Orthorhombic Zr3Sn3Ta2N2 from first principles

This crystal was derived from Ti3TaN (Pm-3m) by replacing 50% of the Ti by Zr in an ordered pattern, then replacing Ti by Sn.

The DFT code relaxed the cell in r2SCAN, with the DFT code's soft PAW datasets, plane waves to 500 eV, Gaussian smearing of 0.1 eV. A copy was also relaxed with the hybrid HSE06 and PBEsol.

Computing times, on virtual CPUs of a shared Intel Xeon server
Method | k-points | One run
r2SCAN | 8×8×8 | 3.6 min on 1 CPU
PBEsol | 8×8×8 | 2.2 min on 1 CPU
r2SCAN+SOC | 8×8×8 | 1.9 min on 4 CPUs
HSE06 | 8×8×8 | 70 s on 16 CPUs
HISS | 8×8×8 | 1.7 min on 16 CPUs
One run is the wall time to compute the 10-atom cell from scratch, at fixed geometry with those k-points, plus any analysis of its bands, orbitals and charges, which differs between methods.

The cell's proportions changed by 25% as it relaxed. A machine-learned potential finds that this structure, once disturbed, distorts and gains at least 65 meV per atom. HSE06 tends to make a metal's bands too wide and its moments too large, so a GGA is often nearer to measurement. The density of states is a broadened average over interpolated bands, and can be 20% or more from the value at the Fermi level itself.

The crystal is orthorhombic (Fmmm). Its primitive cell in extended XYZ format, in Å:
10
Lattice="4.3798 0 4.3106 0 4.8576 4.3106 -4.3798 0 4.3106" pbc="T T T"
N -2.119 2.429 6.466
N 2.119 2.429 6.466
Sn 0 2.429 2.155
Sn 2.19 0 2.155
Sn -2.19 0 2.155
Zr 0 2.429 6.466
Zr -2.19 2.429 4.311
Zr 2.19 2.429 4.311
Ta 0 0 0
Ta 0 0 4.311

At 0 K, the machine-learned potential PET-OMAD-S finds it unstable, with imaginary vibration at the zone centre (down to 66i cm⁻¹).

Property | r2SCAN | HSE06 | PBEsol
Formation energy (eV/atom) | −0.161 | −0.142 | −0.202
Volume per atom (Å³) | 18.34 | 18.18 | 17.96
Bulk modulus (GPa) | n/a | n/a | 139
Density of states at E_F (states/eV per atom) | 0.50 | 0.40 | 0.56
Shear modulus (GPa) | n/a | n/a | 63
Debye temperature from elasticity (K) | n/a | n/a | 329

It has no band gap in r2SCAN, and the states at the Fermi level are mainly Ta d and Zr d. It has none in HSE06 or HISS either.